Crystal record: ScAl4Sb3P2 (P1)

ScAl4Sb3P2 was modelled from GaAl4As5 (I-4; itself made from AlAs by substitution) by replacing Ga by Sc, then replacing As by P, then replacing 60% of the P by Sb in an ordered pattern.

How was it computed?
Structure relaxed by PBEsol in our DFT code. Also run on that structure: G0W0@r2SCAN (VASP).

Computing times, on virtual CPUs of a shared AMD EPYC server
Method | k-points | One run
PBEsol (our DFT code) | 6×6×6 | 2.4 min on 1 CPU
r2SCAN (our DFT code) | 6×6×6 | 1.9 min on 1 CPU
TASK (VASP) | 6×6×6 | not given
HISS (our DFT code) | 3×3×3 | 91 s on 1 CPU
HSE06 (our DFT code) | 3×3×3 | 78 s on 1 CPU
G0W0@r2SCAN (VASP) | 3×3×3 | not given
evGW0@r2SCAN (VASP) | 2×2×2 | not given
One run is the wall time to compute the 10-atom cell from scratch, at fixed geometry with those k-points, plus any analysis of its bands, orbitals and charges, which differs between methods.

The G0W0@r2SCAN k-mesh misses a band edge, which was reached by a step of 0.24 eV along the PBEsol bands. Spin-orbit coupling is left out of the properties listed below, though the crystal holds Sb. The formation energy's elemental references include orthorhombic P.

What does the calculation predict?
Band gap (eV): PBEsol gives 1.05, G0W0@r2SCAN gives 1.87
Formation energy (eV/atom): PBEsol gives −0.301
Volume per atom (Å³): PBEsol gives 26.15
Bulk modulus (GPa): PBEsol gives 60

In PBEsol the gap is indirect; the valence edge is mainly Sb p and Sc d. The self-consistent evGW0@r2SCAN in the program VASP gives a band gap of 1.77 eV. r2SCAN in our DFT code disagrees on the formation energy, giving −0.466 eV/atom.

What is known of its stability?
At 0 K, PBEsol finds no imaginary vibration at the zone centre. Its PBEsol energy of mixing from ScAl4P5 and ScAl4Sb5 in the I-4 structure is +30 meV/atom.

Where are the atoms?
{"space_group": "P1 (No. 1)", "abc_angstrom": [5.972, 7.137, 7.298], "angles": [80.35, 66.89, 66.05], "sites": [["Al", "1a", 0.1921, 0.2985, 0.9021], ["Al", "1a", 0.5538, 0.081, 0.2739], ["Al", "1a", 0.9344, 0.895, 0.7303], ["Al", "1a", 0.3599, 0.7186, 0.0709], ["Sc", "1a", 0.6879, 0.5083, 0.5333], ["P", "1a", 0.5076, 0.9987, 0.9898], ["Sb", "1a", 0.9253, 0.7953, 0.3946], ["P", "1a", 0.2563, 0.6168, 0.8299], ["Sb", "1a", 0.711, 0.3944, 0.174], ["Sb", "1a", 0.1217, 0.1934, 0.6012]]}